Relaxed structures: MgIn2S4

In MgIn2S4, every In atom was replaced by Al or Sc. Each began in the structure of MgIn2S4, and the atoms and the lattice relaxed within its symmetry.

MgIn2S4 (Fd-3m), relaxed in WC (SIESTA):
{"group": "Fd-3m", "origin": 2, "cell": {"a": 10.837}, "sites": [["In", "16d", 0, 0, 0.5], ["Mg", "8a", 0.125, 0.125, 0.125], ["S", "32e", 0.0075, 0.0075, 0.7425]]}

MgAl2S4 (Fd-3m), relaxed in r2SCAN (GPAW):
{"group": "Fd-3m", "origin": 2, "cell": {"a": 10.192}, "sites": [["Al", "16d", 0, 0, 0.5], ["Mg", "8a", 0.125, 0.125, 0.125], ["S", "32e", 0.0118, 0.0118, 0.7382]]}

MgSc2S4 (Fd-3m), relaxed in WC (SIESTA):
{"group": "Fd-3m", "origin": 2, "cell": {"a": 10.621}, "sites": [["Mg", "8a", 0.125, 0.125, 0.125], ["S", "32e", 0.0087, 0.0087, 0.7413], ["Sc", "16d", 0, 0, 0.5]]}

MgSc2S4 (Fd-3m), held on the lattice of MgIn2S4, relaxed in PBEsol (VASP):
{"group": "Fd-3m", "origin": 2, "cell": {"a": 10.757}, "sites": [["Mg", "8a", 0.125, 0.125, 0.125], ["S", "32e", 0.0087, 0.0087, 0.7413], ["Sc", "16d", 0, 0, 0.5]]}
